Relaxed structures: PtPdSi2

Films of PtPdSi2 with (100) faces were cut to different thicknesses. Each has the bulk's composition, and bare surfaces. Indices refer to the conventional cell of the ordered crystal (Pmn21). The in-plane lattice was held at the bulk's, and all atoms relaxed.

The (100) surface of PtPdSi2 (Pmn21), 3.5 Å film, relaxed in LDA (VASP):
8
Lattice="5.5422 0 0 0 5.957 0 0 0 14.7635" pbc="T T F"
Si 0 0 6.116
Si 2.771 2.978 6.115
Pd 1.386 1.489 7.382
Pt 4.157 1.489 7.382
Pt 1.385 4.468 7.382
Pd 4.157 4.468 7.382
Si 2.771 0 8.648
Si 0 2.979 8.648

The (100) surface of PtPdSi2 (Pmn21), 5.3 Å film, relaxed in LDA (VASP):
12
Lattice="5.5422 0 0 0 5.957 0 0 0 16.527" pbc="T T F"
Si 5.151 0.357 6.573
Si 2.371 2.618 6.607
Pd 4.202 4.14 6.665
Pt 1.434 4.796 6.69
Pd 1.358 1.181 8.264
Pt 4.135 1.8 8.264
Si 0.339 3.435 8.264
Si 3.119 5.503 8.264
Pt 1.434 4.796 9.837
Si 2.371 2.618 9.92
Pd 4.202 4.14 9.862
Si 5.151 0.357 9.954

The (100) surface of PtPdSi2 (Pmn21), 7.1 Å film, relaxed in LDA (VASP):
16
Lattice="5.5422 0 0 0 5.957 0 0 0 18.2906" pbc="T T F"
Si 5.161 0.369 6.536
Si 2.356 2.603 6.594
Pd 4.212 4.148 6.673
Pt 1.433 4.798 6.689
Pt 4.148 1.801 8.195
Si 3.112 5.494 8.248
Pd 1.369 1.167 8.319
Si 0.376 3.447 8.272
Si 5.166 0.469 10.018
Si 2.43 2.516 10.042
Pd 4.173 4.145 9.971
Pt 1.394 4.779 10.096
Pd 1.33 1.169 11.618
Pt 4.109 1.82 11.602
Si 3.186 5.582 11.697
Si 0.381 3.347 11.755
